Ga4S3Te3 (Immm)

Ga4S3Te3 was built from Sb4S3Te3 (Immm; itself made from Sb2Te3 by substitution) by replacing Sb by Ga.

How was it computed?
VASP relaxed the cell in LDA, with PBE PAW potentials (S, Ga_d, Te), a 450 eV cutoff, Gaussian smearing of 0.1 eV. A copy was also relaxed with the machine-learned potential MACE-MPA-0.

Computing times, on virtual CPUs of a shared server
Method | k-points | One run
LDA (VASP) | 8×8×8 | 3.2 min on 4 CPUs
MACE-MPA-0 | n/a | under 1 s on 1 CPU
One run is the wall time to compute the 10-atom cell from scratch, at fixed geometry with those k-points, plus any analysis of its bands, orbitals and charges, which differs between methods.

A machine-learned potential finds that this structure, once disturbed, distorts and gains at least 116 meV per atom. The density of states is a broadened average over interpolated bands, and can be 20% or more from the value at the Fermi level itself. The formation energy's elemental references include the S8 molecule.

Where are the atoms?
The crystal is orthorhombic (Immm). Its primitive cell in extended XYZ format, in Å:
10
Lattice="-3.7261 0 0 0 5.6036 0 1.863 -2.8018 -10.0683" pbc="T T T"
S 0 0 -2.305
S -1.863 2.802 -7.763
S -1.863 2.802 0
Ga -1.863 0 -8.198
Ga 0 2.802 -1.871
Ga -1.863 0 -3.859
Ga 0 2.802 -6.21
Te -1.863 2.802 -3.982
Te 0 0 -6.086
Te -1.863 0 0

What does the calculation predict?
Method | Formation energy (eV/atom) | Volume per atom (Å³) | Density of states at E_F (states/eV per atom)
LDA | −0.226 | 21.02 | 0.40
MACE-MPA-0 | −0.175 | 23.25 | n/a

It has no band gap in LDA, and the states at the Fermi level are mainly Te p and S p.

What is known of its stability?
At 0 K, MACE-MPA-0 finds it unstable, with imaginary vibration at the zone centre (down to 102i cm⁻¹).